Relaxed structures: Mg2Pt5Sb

In Mg2Pt5Sb, one Sb atom in 4 was replaced by As, Sn or Pb. All runs used one cell of 32 atoms, in which the atoms and the lattice relaxed.

Mg2Pt5Sb (Pbam), relaxed in r2SCAN (our DFT code):
{"group": "Pbam", "cell": {"a": 5.671, "b": 11.121, "c": 4.044}, "sites": [["Mg", "4g", 0.1942, 0.1415, 0], ["Pt", "2b", 0, 0, 0.5], ["Pt", "4g", 0.2231, 0.3848, 0], ["Pt", "4h", 0.0444, 0.7446, 0.5], ["Sb", "2d", 0, 0.5, 0.5]]}

Mg2Pt5Sb (Pbam), relaxed in PBEsol (our DFT code):
{"group": "Pbam", "cell": {"a": 5.636, "b": 11.085, "c": 4.028}, "sites": [["Mg", "4g", 0.1976, 0.1405, 0], ["Pt", "2b", 0, 0, 0.5], ["Pt", "4g", 0.2238, 0.384, 0], ["Pt", "4h", 0.0427, 0.7456, 0.5], ["Sb", "2d", 0, 0.5, 0.5]]}

Mg2Pt5Sb (Pbam), relaxed in SG4 (VASP):
{"group": "Pbam", "cell": {"a": 5.624, "b": 11.069, "c": 4.024}, "sites": [["Mg", "4g", 0.1987, 0.1402, 0], ["Pt", "2b", 0, 0, 0.5], ["Pt", "4g", 0.2239, 0.3839, 0], ["Pt", "4h", 0.0422, 0.7456, 0.5], ["Sb", "2d", 0, 0.5, 0.5]]}

Mg2Pt5Sb (Pbam), relaxed in HSE06 (our DFT code):
{"group": "Pbam", "cell": {"a": 5.664, "b": 11.075, "c": 4.039}, "sites": [["Mg", "4g", 0.1898, 0.1422, 0], ["Pt", "2b", 0, 0, 0.5], ["Pt", "4g", 0.2186, 0.3863, 0], ["Pt", "4h", 0.0494, 0.7439, 0.5], ["Sb", "2d", 0, 0.5, 0.5]]}

As substituting for Sb in Mg2Pt5Sb (Pbam), 1 in 4, relaxed in r2SCAN (our DFT code):
{"group": "C2/m", "cell": {"a": 11.307, "b": 8.059, "c": 11.075, "beta": 90.23}, "sites": [["As", "2d", 0, 0.5, 0.5], ["Mg", "8j", 0.0968, 0.2504, 0.8574], ["Mg", "8j", 0.1526, 0.2545, 0.3609], ["Pt", "2a", 0, 0, 0], ["Pt", "2b", 0, 0.5, 0], ["Pt", "4i", 0.022, 0.5, 0.2577], ["Pt", "4i", 0.023, 0, 0.2566], ["Pt", "4i", 0.2262, 0, 0.7531], ["Pt", "4i", 0.2277, 0.5, 0.7543], ["Pt", "4i", 0.2468, 0, 0.498], ["Pt", "8j", 0.109, 0.2559, 0.6125], ["Pt", "8j", 0.139, 0.2503, 0.1162], ["Sb", "2c", 0, 0, 0.5], ["Sb", "4i", 0.2499, 0, 0.9995]]}

As substituting for Sb in Mg2Pt5Sb (Pbam), 1 in 4, relaxed in PBEsol (our DFT code):
{"group": "C2/m", "cell": {"a": 11.234, "b": 8.03, "c": 11.042, "beta": 90.19}, "sites": [["As", "2d", 0, 0.5, 0.5], ["Mg", "8j", 0.0986, 0.2503, 0.8584], ["Mg", "8j", 0.1506, 0.2542, 0.3619], ["Pt", "2a", 0, 0, 0], ["Pt", "2b", 0, 0.5, 0], ["Pt", "4i", 0.021, 0.5, 0.2567], ["Pt", "4i", 0.022, 0, 0.2556], ["Pt", "4i", 0.2275, 0, 0.7524], ["Pt", "4i", 0.2286, 0.5, 0.7533], ["Pt", "4i", 0.2479, 0, 0.4984], ["Pt", "8j", 0.1096, 0.2553, 0.6136], ["Pt", "8j", 0.1386, 0.2502, 0.117], ["Sb", "2c", 0, 0, 0.5], ["Sb", "4i", 0.25, 0.5, 0.0004]]}

As substituting for Sb in Mg2Pt5Sb (Pbam), 1 in 4, relaxed in SG4 (VASP):
{"group": "C2/m", "cell": {"a": 11.208, "b": 8.021, "c": 11.026, "beta": 90.2}, "sites": [["As", "2d", 0, 0.5, 0.5], ["Mg", "8j", 0.099, 0.2503, 0.8588], ["Mg", "8j", 0.1502, 0.2541, 0.3622], ["Pt", "2a", 0, 0, 0], ["Pt", "2b", 0, 0.5, 0], ["Pt", "4i", 0.021, 0.5, 0.2566], ["Pt", "4i", 0.0219, 0, 0.2556], ["Pt", "4i", 0.2275, 0, 0.7523], ["Pt", "4i", 0.2287, 0.5, 0.7533], ["Pt", "4i", 0.2481, 0, 0.4985], ["Pt", "8j", 0.1095, 0.2552, 0.6137], ["Pt", "8j", 0.1386, 0.2502, 0.1171], ["Sb", "2c", 0, 0, 0.5], ["Sb", "4i", 0.25, 0, 0.9996]]}

As substituting for Sb in Mg2Pt5Sb (Pbam), 1 in 4, relaxed in HSE06 (our DFT code):
{"group": "C2/m", "cell": {"a": 11.295, "b": 8.048, "c": 11.027, "beta": 90.35}, "sites": [["As", "2d", 0, 0.5, 0.5], ["Mg", "8j", 0.0945, 0.2506, 0.8565], ["Mg", "8j", 0.1556, 0.2542, 0.36], ["Pt", "2a", 0, 0, 0], ["Pt", "2b", 0, 0.5, 0], ["Pt", "4i", 0.0252, 0.5, 0.2588], ["Pt", "4i", 0.0258, 0, 0.2576], ["Pt", "4i", 0.223, 0, 0.7538], ["Pt", "4i", 0.2249, 0.5, 0.7552], ["Pt", "4i", 0.2462, 0, 0.4982], ["Pt", "8j", 0.1059, 0.257, 0.6103], ["Pt", "8j", 0.1412, 0.2504, 0.1148], ["Sb", "2c", 0, 0, 0.5], ["Sb", "4i", 0.2498, 0, 0.9995]]}

Sn substituting for Sb in Mg2Pt5Sb (Pbam), 1 in 4, relaxed in r2SCAN (our DFT code):
{"group": "C2/m", "cell": {"a": 11.298, "b": 8.107, "c": 11.113, "beta": 90.05}, "sites": [["Mg", "8j", 0.097, 0.2501, 0.1417], ["Mg", "8j", 0.1524, 0.2494, 0.6406], ["Pt", "2a", 0, 0, 0], ["Pt", "2b", 0, 0.5, 0], ["Pt", "4i", 0.0222, 0, 0.7448], ["Pt", "4i", 0.0224, 0.5, 0.7448], ["Pt", "4i", 0.2273, 0, 0.2454], ["Pt", "4i", 0.2282, 0.5, 0.2445], ["Pt", "4i", 0.2491, 0, 0.5004], ["Pt", "8j", 0.1109, 0.2508, 0.3846], ["Pt", "8j", 0.1392, 0.2503, 0.8846], ["Sb", "2d", 0, 0.5, 0.5], ["Sb", "4i", 0.2498, 0, 0.0002], ["Sn", "2c", 0, 0, 0.5]]}

Sn substituting for Sb in Mg2Pt5Sb (Pbam), 1 in 4, relaxed in PBEsol (our DFT code):
{"group": "C2/m", "cell": {"a": 11.239, "b": 8.071, "c": 11.074, "beta": 90.04}, "sites": [["Mg", "8j", 0.0988, 0.2501, 0.1406], ["Mg", "8j", 0.1506, 0.2493, 0.6397], ["Pt", "2a", 0, 0, 0], ["Pt", "2b", 0, 0.5, 0], ["Pt", "4i", 0.0211, 0, 0.7458], ["Pt", "4i", 0.0214, 0.5, 0.7457], ["Pt", "4i", 0.2284, 0, 0.2462], ["Pt", "4i", 0.229, 0.5, 0.2455], ["Pt", "4i", 0.2493, 0, 0.5003], ["Pt", "8j", 0.1115, 0.2507, 0.3837], ["Pt", "8j", 0.1386, 0.2502, 0.8838], ["Sb", "2d", 0, 0.5, 0.5], ["Sb", "4i", 0.2499, 0, 0.0001], ["Sn", "2c", 0, 0, 0.5]]}

Sn substituting for Sb in Mg2Pt5Sb (Pbam), 1 in 4, relaxed in SG4 (VASP):
{"group": "C2/m", "cell": {"a": 11.215, "b": 8.062, "c": 11.06, "beta": 90.06}, "sites": [["Mg", "8j", 0.0992, 0.2501, 0.1402], ["Mg", "8j", 0.1501, 0.2492, 0.6394], ["Pt", "2a", 0, 0, 0], ["Pt", "2b", 0, 0.5, 0], ["Pt", "4i", 0.0209, 0, 0.7461], ["Pt", "4i", 0.0213, 0.5, 0.7458], ["Pt", "4i", 0.2286, 0, 0.2462], ["Pt", "4i", 0.2292, 0.5, 0.2455], ["Pt", "4i", 0.2495, 0, 0.5001], ["Pt", "8j", 0.1116, 0.2507, 0.3834], ["Pt", "8j", 0.1386, 0.2502, 0.8837], ["Sb", "2d", 0, 0.5, 0.5], ["Sb", "4i", 0.2499, 0, 0.0001], ["Sn", "2c", 0, 0, 0.5]]}

Sn substituting for Sb in Mg2Pt5Sb (Pbam), 1 in 4, relaxed in HSE06 (our DFT code):
{"group": "C2/m", "cell": {"a": 11.277, "b": 8.103, "c": 11.071, "beta": 90.1}, "sites": [["Mg", "8j", 0.095, 0.2501, 0.1423], ["Mg", "8j", 0.1543, 0.2491, 0.6413], ["Pt", "2a", 0, 0, 0], ["Pt", "2b", 0, 0.5, 0], ["Pt", "4i", 0.0245, 0, 0.7445], ["Pt", "4i", 0.0249, 0.5, 0.744], ["Pt", "4i", 0.2249, 0, 0.2446], ["Pt", "4i", 0.2259, 0.5, 0.2437], ["Pt", "4i", 0.2495, 0, 0.5001], ["Pt", "8j", 0.109, 0.2511, 0.3856], ["Pt", "8j", 0.1414, 0.2503, 0.8861], ["Sb", "2d", 0, 0.5, 0.5], ["Sb", "4i", 0.2498, 0, 0.0002], ["Sn", "2c", 0, 0, 0.5]]}

Pb substituting for Sb in Mg2Pt5Sb (Pbam), 1 in 4, relaxed in r2SCAN (our DFT code):
{"group": "C2/m", "cell": {"a": 11.343, "b": 8.108, "c": 11.145, "beta": 90.15}, "sites": [["Mg", "8j", 0.0971, 0.2509, 0.1407], ["Mg", "8j", 0.1517, 0.2489, 0.6418], ["Pb", "2c", 0, 0, 0.5], ["Pt", "2a", 0, 0, 0], ["Pt", "2b", 0, 0.5, 0], ["Pt", "4i", 0.0208, 0, 0.7491], ["Pt", "4i", 0.0223, 0.5, 0.7453], ["Pt", "4i", 0.2278, 0, 0.2444], ["Pt", "4i", 0.2292, 0.5, 0.2441], ["Pt", "4i", 0.2472, 0.5, 0.5018], ["Pt", "8j", 0.1135, 0.253, 0.3817], ["Pt", "8j", 0.1391, 0.2504, 0.8853], ["Sb", "2d", 0, 0.5, 0.5], ["Sb", "4i", 0.2496, 0, 0.0003]]}

Pb substituting for Sb in Mg2Pt5Sb (Pbam), 1 in 4, relaxed in PBEsol (our DFT code):
{"group": "C2/m", "cell": {"a": 11.277, "b": 8.074, "c": 11.106, "beta": 90.18}, "sites": [["Mg", "8j", 0.099, 0.2508, 0.1397], ["Mg", "8j", 0.1498, 0.2489, 0.6407], ["Pb", "2c", 0, 0, 0.5], ["Pt", "2a", 0, 0, 0], ["Pt", "2b", 0, 0.5, 0], ["Pt", "4i", 0.0198, 0, 0.7498], ["Pt", "4i", 0.0212, 0.5, 0.7462], ["Pt", "4i", 0.229, 0, 0.2453], ["Pt", "4i", 0.2301, 0.5, 0.2452], ["Pt", "4i", 0.2473, 0.5, 0.5017], ["Pt", "8j", 0.114, 0.2528, 0.381], ["Pt", "8j", 0.1385, 0.2504, 0.8844], ["Sb", "2d", 0, 0.5, 0.5], ["Sb", "4i", 0.2497, 0, 0.0002]]}

Pb substituting for Sb in Mg2Pt5Sb (Pbam), 1 in 4, relaxed in SG4 (VASP):
{"group": "C2/m", "cell": {"a": 11.251, "b": 8.064, "c": 11.091, "beta": 90.19}, "sites": [["Mg", "8j", 0.0995, 0.2508, 0.1393], ["Mg", "8j", 0.1493, 0.2488, 0.6403], ["Pb", "2c", 0, 0, 0.5], ["Pt", "2a", 0, 0, 0], ["Pt", "2b", 0, 0.5, 0], ["Pt", "4i", 0.0196, 0, 0.7499], ["Pt", "4i", 0.021, 0.5, 0.7463], ["Pt", "4i", 0.2292, 0, 0.2453], ["Pt", "4i", 0.2303, 0.5, 0.2452], ["Pt", "4i", 0.2471, 0.5, 0.5017], ["Pt", "8j", 0.114, 0.2528, 0.3808], ["Pt", "8j", 0.1386, 0.2504, 0.8842], ["Sb", "2d", 0, 0.5, 0.5], ["Sb", "4i", 0.2497, 0, 0.0002]]}

Pb substituting for Sb in Mg2Pt5Sb (Pbam), 1 in 4, relaxed in HSE06 (our DFT code):
{"group": "C2/m", "cell": {"a": 11.325, "b": 8.102, "c": 11.098, "beta": 90.19}, "sites": [["Mg", "8j", 0.095, 0.2509, 0.1414], ["Mg", "8j", 0.1538, 0.2487, 0.6423], ["Pb", "2c", 0, 0, 0.5], ["Pt", "2a", 0, 0, 0], ["Pt", "2b", 0, 0.5, 0], ["Pt", "4i", 0.0232, 0, 0.7485], ["Pt", "4i", 0.0248, 0.5, 0.7445], ["Pt", "4i", 0.2255, 0, 0.2436], ["Pt", "4i", 0.2268, 0.5, 0.2433], ["Pt", "4i", 0.2471, 0.5, 0.5019], ["Pt", "8j", 0.1113, 0.2533, 0.3831], ["Pt", "8j", 0.1413, 0.2505, 0.8868], ["Sb", "2d", 0, 0.5, 0.5], ["Sb", "4i", 0.2496, 0, 0.0003]]}
